Relaxed structures: La2Au4GaSb

Biaxial strain was applied to La2Au4GaSb in the (10-10) plane. Positive strain is tensile. Indices refer to the conventional cell of the ordered crystal (R-3m). The atoms and the rest of the lattice relaxed, so that the only stress is the imposed one.

La2Au4GaSb (R-3m), -2.4% biaxial strain in the (10-10) plane, relaxed in PBEsol (VASP):
{"group": "C2/m", "cell": {"a": 9.143, "b": 4.909, "c": 8.343, "beta": 109.08}, "sites": [["Au", "4i", 0.1033, 0, 0.3371], ["Au", "4i", 0.1089, 0.5, 0.8901], ["Ga", "2a", 0, 0, 0], ["La", "4i", 0.2411, 0, 0.7357], ["Sb", "2d", 0, 0.5, 0.5]]}

La2Au4GaSb (R-3m), -1.2% biaxial strain in the (10-10) plane, relaxed in PBEsol (VASP):
{"group": "C2/m", "cell": {"a": 8.911, "b": 4.97, "c": 8.465, "beta": 109.38}, "sites": [["Au", "4i", 0.11, 0, 0.3382], ["Au", "4i", 0.1188, 0.5, 0.8954], ["Ga", "2a", 0, 0, 0], ["La", "4i", 0.241, 0, 0.7348], ["Sb", "2d", 0, 0.5, 0.5]]}

La2Au4GaSb (R-3m), +1.2% biaxial strain in the (10-10) plane, relaxed in PBEsol (VASP):
{"group": "C2/m", "cell": {"a": 8.555, "b": 5.091, "c": 8.688, "beta": 109.68}, "sites": [["Au", "4i", 0.1164, 0, 0.3431], ["Au", "4i", 0.1447, 0.5, 0.9037], ["Ga", "2a", 0, 0, 0], ["La", "4i", 0.2487, 0, 0.7353], ["Sb", "2d", 0, 0.5, 0.5]]}

La2Au4GaSb (R-3m), +2.4% biaxial strain in the (10-10) plane, relaxed in PBEsol (VASP):
{"group": "C2/m", "cell": {"a": 8.419, "b": 5.151, "c": 8.752, "beta": 108.95}, "sites": [["Au", "4i", 0.1199, 0, 0.3484], ["Au", "4i", 0.151, 0.5, 0.9044], ["Ga", "2a", 0, 0, 0], ["La", "4i", 0.2482, 0.5, 0.2618], ["Sb", "2d", 0, 0.5, 0.5]]}

La2Au4GaSb (R-3m), +2.4% biaxial strain in the (10-10) plane, other dimensions held, relaxed in PBEsol (VASP):
{"group": "C2/m", "cell": {"a": 8.713, "b": 5.151, "c": 8.772, "beta": 109.33}, "sites": [["Au", "4i", 0.1142, 0, 0.3409], ["Au", "4i", 0.1452, 0.5, 0.9047], ["Ga", "2a", 0, 0, 0], ["La", "4i", 0.2487, 0, 0.7349], ["Sb", "2d", 0, 0.5, 0.5]]}
